Relaxed structures: Pt2Cu3

Films of Pt2Cu3 with (10-11) faces were cut to different thicknesses. Each has the bulk's composition, and bare surfaces. The in-plane lattice was held at the bulk's, and all atoms relaxed.

The (10-11) surface of Pt2Cu3 (R-3m), 4.6 Å film, relaxed in PBEsol (VASP):
10
Lattice="2.6664 0 0 -1.3332 10.6605 0 0 0 17.1293" pbc="T T F"
Cu 1.333 8.783 6.762
Pt 0 4.167 7.279
Pt 1.333 6.44 7.496
Cu 0 10.634 7.55
Cu 0 1.863 8.323
Cu 0 8.294 8.806
Pt 1.333 3.716 9.633
Cu 1.333 10.183 9.579
Pt 0 5.989 9.85
Cu 1.333 1.373 10.367

The (10-11) surface of Pt2Cu3 (R-3m), 6.9 Å film, relaxed in PBEsol (VASP):
15
Lattice="2.6664 0 0 -1.3332 10.6605 0 0 0 19.4358" pbc="T T F"
Cu 1.333 8.685 6.863
Pt 0 4.13 6.999
Cu 0 10.578 7.631
Pt 1.333 6.35 7.723
Cu 0 1.849 8.315
Cu 0 8.361 8.9
Pt 1.333 3.847 9.304
Cu 1.333 10.324 9.718
Pt 0 6.141 10.132
Cu 1.333 1.628 10.536
Cu 1.333 8.14 11.12
Pt 0 3.639 11.713
Cu 0 10.071 11.804
Pt 1.333 5.859 12.437
Cu 0 1.303 12.573

The (10-11) surface of Pt2Cu3 (R-3m), 9.2 Å film, relaxed in PBEsol (VASP):
20
Lattice="2.6664 0 0 -1.3332 10.6605 0 0 0 21.7423" pbc="T T F"
Cu 1.333 8.695 6.871
Pt 0 4.144 7.021
Pt 1.333 6.361 7.724
Cu 0 10.575 7.674
Cu 0 1.834 8.353
Cu 0 8.386 8.905
Pt 1.333 3.828 9.31
Cu 1.333 10.343 9.786
Pt 0 6.172 10.126
Cu 1.333 1.595 10.628
Cu 1.333 8.225 11.114
Pt 0 3.648 11.616
Cu 0 10.138 11.956
Pt 1.333 5.992 12.433
Cu 0 1.434 12.837
Cu 0 7.987 13.389
Pt 1.333 3.46 14.018
Cu 1.333 9.906 14.068
Pt 0 5.677 14.721
Cu 1.333 1.126 14.872
